Crystal record: Mg5InGa2 (C222)

Mg5InGa2 was modelled from In3Ga (I4/mmm) by replacing 83.3% of the In by Mg in an ordered pattern.

Method
VASP relaxed the cell in PBEsol, with PBE PAW potentials (Mg, Ga_d, In_d), a 450 eV cutoff, Gaussian smearing of 0.1 eV. A copy was also relaxed with the machine-learned potential MACE-MPA-0.

Computing times, on virtual CPUs of a shared Intel Xeon server
Method | k-points | One run
PBEsol (VASP) | 8×8×6 | 2.1 min on 1 CPU
r2SCAN+D3(BJ) (VASP) | 8×8×6 | 6.8 min on 1 CPU
MACE-MPA-0 | n/a | under 1 s on 1 CPU
One run is the wall time to compute the 8-atom cell from scratch, at fixed geometry with those k-points, plus any analysis of its bands, orbitals and charges, which differs between methods.

The density of states is a broadened average over interpolated bands, and can be 20% or more from the value at the Fermi level itself. The k-mesh alone can make changes of about 3% in the density of states, so its trend here is hardly resolved.

Structure
The crystal is orthorhombic (C222). Its primitive cell in POSCAR format:
Mg5InGa2
1.0
-2.1488 2.1488 4.4056
2.1488 -2.1488 4.4056
4.3337 4.3337 0
Ga Mg In
2 5 1
Direct
0 0 0.015
0.5 0.5 0.485
0.5 0 0.25
0 0.5 0.75
0 0.5 0.25
0.5 0.5 0.9936
0 0 0.5064
0.5 0 0.75

Properties
Property | PBEsol | MACE-MPA-0
Formation energy (eV/atom) | −0.084 | −0.073
Volume per atom (Å³) | 20.51 | 21.55
Density of states within 0.4 eV of E_F (states/eV per atom) | 0.40 | n/a

It has no band gap in PBEsol.

Stability
At 0 K, MACE-MPA-0 finds almost no stiffness against one strain. Its PBEsol energy of mixing from In3Ga and Mg3Ga in the I4/mmm structure is −29 meV/atom.